Relaxed structures: CrMo3C2N2

Films of CrMo3C2N2 with (11-20) faces were cut to different thicknesses. Each has the bulk's composition, and bare surfaces. Indices refer to the conventional cell of the ordered crystal (P-6m2). The in-plane lattice was held at the bulk's, and all atoms relaxed.

The (11-20) surface of CrMo3C2N2 (P-6m2), 4.2 Å film, relaxed in PBEsol (doubtful):
24
Lattice="11.0394 0 0 0 4.8913 0 0 0 15.8242" pbc="T T F"
Mo 5.52 2.592 6.547
N 1.324 0.914 6.6
N 9.715 0.914 6.6
Mo 2.68 2.429 6.635
Mo 8.359 2.429 6.635
C 4.083 3.986 6.589
C 6.956 3.986 6.589
Cr 0 2.195 6.875
Mo 2.706 0.008 7.912
Mo 5.52 0.037 7.912
Mo 8.333 0.008 7.912
C 4.117 1.658 7.912
C 6.922 1.658 7.912
N 1.347 3.339 7.912
N 9.692 3.339 7.912
Cr 0 4.867 7.912
Cr 0 2.195 8.949
N 1.324 0.914 9.224
N 9.715 0.914 9.224
Mo 2.68 2.429 9.189
Mo 8.359 2.429 9.189
C 4.083 3.986 9.235
C 6.956 3.986 9.235
Mo 5.52 2.592 9.277

The (11-20) surface of CrMo3C2N2 (P-6m2), 5.6 Å film, relaxed in PBEsol (doubtful):
32
Lattice="11.0394 0 0 0 4.8913 0 0 0 17.2362" pbc="T T F"
Mo 5.52 2.54 6.542
N 1.298 0.913 6.647
N 9.742 0.913 6.647
C 4.064 3.959 6.572
C 6.975 3.959 6.572
Mo 2.649 2.464 6.697
Mo 8.39 2.464 6.697
Cr 0 2.246 6.843
Mo 2.701 4.878 7.833
Mo 8.339 4.878 7.833
Cr 0 0.021 7.888
C 4.13 1.628 7.854
C 6.909 1.628 7.854
N 1.239 3.321 7.883
N 9.8 3.321 7.883
Mo 5.52 4.886 7.856
Cr 0 2.466 9.348
N 1.239 0.875 9.354
N 9.8 0.875 9.354
Mo 2.701 2.433 9.404
Mo 5.52 2.44 9.38
Mo 8.339 2.433 9.404
C 4.13 4.074 9.382
C 6.909 4.074 9.382
Cr 0 4.692 10.393
Mo 2.649 0.019 10.54
Mo 8.39 0.019 10.54
N 1.298 3.359 10.589
N 9.742 3.359 10.589
Mo 5.52 0.094 10.695
C 4.064 1.514 10.664
C 6.975 1.514 10.664

The (11-20) surface of CrMo3C2N2 (P-6m2), 7.1 Å film, relaxed in PBEsol (doubtful):
40
Lattice="11.0394 0 0 0 4.8913 0 0 0 18.6483" pbc="T T F"
Mo 5.52 2.529 6.49
Mo 2.635 2.465 6.644
Mo 8.404 2.465 6.644
C 4.069 3.944 6.567
C 6.97 3.944 6.567
N 1.283 0.917 6.672
N 9.756 0.917 6.672
Cr 0 2.259 6.82
C 4.122 1.632 7.839
C 6.918 1.632 7.839
Mo 2.701 4.866 7.821
Mo 8.339 4.866 7.821
N 1.233 3.294 7.929
N 9.806 3.294 7.929
Mo 5.52 4.886 7.856
Cr 0 0.024 7.965
N 1.24 0.846 9.324
N 9.8 0.846 9.324
Mo 5.52 2.449 9.324
Cr 0 2.483 9.324
Mo 2.704 2.467 9.324
Mo 8.335 2.467 9.324
C 4.135 4.093 9.324
C 6.905 4.093 9.324
Cr 0 0.024 10.683
N 1.233 3.294 10.719
N 9.806 3.294 10.719
C 4.122 1.632 10.81
C 6.918 1.632 10.81
Mo 2.701 4.866 10.827
Mo 5.52 4.886 10.792
Mo 8.339 4.866 10.827
Cr 0 2.259 11.828
N 1.283 0.917 11.976
N 9.756 0.917 11.976
Mo 2.635 2.465 12.004
Mo 8.404 2.465 12.004
C 4.069 3.944 12.081
C 6.97 3.944 12.081
Mo 5.52 2.529 12.159
